Crystal record: Hf2Ti2Ni4Si3Ge (Cm)

This crystal was derived from HfTiNi2Si2 (R3m; itself made from TiPtSi by substitution) by replacing 25% of the Si by Ge in an ordered pattern.

How was it computed?
HSE06: hybrid DFT (VASP), gave the structure
r2SCAN: meta-GGA DFT (VASP), relaxed for itself

Computing times, on virtual CPUs of a shared Intel Xeon server
Method | k-points | One run
HSE06 (VASP) | 3×2×3 | 6.7 min on 12 CPUs
r2SCAN (VASP) | 7×4×7 | 4.4 min on 12 CPUs
mBEEF (VASP) | 7×4×7 | 10 min on 6 CPUs
RPA@r2SCAN (VASP) | n/a | 4.4 h on 16 CPUs
One run is the wall time to compute the 12-atom cell from scratch, at fixed geometry with those k-points, plus any analysis of its bands, orbitals and charges, which differs between methods. Semilocal runs correct the energies, forces and stresses of HSE06 (VASP) for a coarse k-mesh, and a single run's time leaves them out. The RPA's time for a cell covers about twenty starts of its program, on the primitive cell and several k-meshes, which count as one run.

The properties listed below are for a state with no moment on Ni. The HSE06 k-mesh is coarse, which can put its gap about 0.1 eV off.

Where are the atoms?
{"space_group": "Cm (No. 8)", "abc_angstrom": [13.28, 3.991, 6.911], "angles": [90, 99.99, 90], "sites": [["Ge", "2a", 0.9961, 0, 0.9994], ["Si", "2a", 0.4965, 0, 0.4982], ["Si", "2a", 0.7544, 0, 0.251], ["Si", "2a", 0.2546, 0, 0.752], ["Ti", "2a", 0.3751, 0, 0.1264], ["Ti", "2a", 0.8754, 0, 0.6236], ["Ni", "2a", 0.8131, 0, 0.9377], ["Ni", "2a", 0.3166, 0, 0.4388], ["Ni", "2a", 0.0579, 0, 0.682], ["Ni", "2a", 0.5595, 0, 0.1907], ["Hf", "2a", 0.6246, 0, 0.8735], ["Hf", "2a", 0.1261, 0, 0.3766]]}

What does the calculation predict?
Property | HSE06 | r2SCAN
Band gap (eV) | 0.90 | 0.79
Formation energy (eV/atom) | −0.834 | −0.813
Volume per atom (Å³) | 15.03 | 15.16
Harmonic-mean hole mass (m_e) | n/a | 0.78

In HSE06 the gap is indirect; the valence edge is mainly Ti d and Hf d.

What is known of its stability?
At 0 K, the machine-learned potential SevenNet-l3i5 finds no imaginary vibration in a supercell of 48 atoms. Its HSE06 energy of mixing from HfTiNi2Si2 and HfTiNi2Ge2 in the R3m structure is +4 meV/atom. The RPA's numerical error is about 5 meV per atom in a crystal with a clear gap and 15 in one without, or at times three times that, so it doesn't resolve smaller differences. Its formation energies count from magnetic elements whose own energies can be 0.1 to 0.2 eV per atom off. Between two structures, the frozen 4f shell of Hf can add up to 5 meV per atom for each 1% by which their volumes differ. In RPA@r2SCAN (VASP), at the HSE06 geometry, this crystal's formation energy from the elements is −0.712 eV/atom, and its energy of mixing from HfTiNi2Si2 and HfTiNi2Ge2 in the R3m structure is 6.0 meV/atom.